Monoclinic SnMoS4 from first principles

SnMoS4 was derived from SnMoSe4 (P21/m; itself made from MoTe2 by substitution) by replacing Se by S.

How was it computed?
Structure relaxed by PBE+D3(BJ) in the program VASP. Also run on that structure: r2SCAN+rVV10 (VASP).

Computing times, on virtual CPUs of a shared server
Method | k-points | One run
PBE+D3(BJ) (VASP) | 5×8×3 | 3.5 min on 2 CPUs
r2SCAN+rVV10 (VASP) | 5×8×3 | 3.8 min on 6 CPUs
One run is the wall time to compute the 12-atom cell from scratch, at fixed geometry with those k-points, plus any analysis of its bands, orbitals and charges, which differs between methods.

A machine-learned potential finds that this structure, once disturbed, distorts and gains at least 10 meV per atom. The density of states is a broadened average over interpolated bands, and can be 20% or more from the value at the Fermi level itself. The formation energy's elemental references include the S8 molecule.

Where are the atoms?
Monoclinic, P21/m (No. 11), with a = 6.022 Å, b = 3.436 Å, c = 11.683 Å, β = 99.1°
S 2e (0.616, 1/4, 0.1038), 2e (0.134, 3/4, 0.1400), 2e (0.456, 1/4, 0.6344), 2e (0.038, 1/4, 0.3655)
Mo 2e (0.198, 1/4, 0.0044)
Sn 2e (0.250, 3/4, 0.4983)

What does the calculation predict?
Formation energy (eV/atom): PBE+D3(BJ) gives −0.572
Volume per atom (Å³): PBE+D3(BJ) gives 19.89
Density of states within 0.4 eV of E_F (states/eV per atom): PBE+D3(BJ) gives 0.25, r2SCAN+rVV10 gives 0.21

It has no band gap in PBE+D3(BJ), and the states at the Fermi level are mainly Mo d and S p.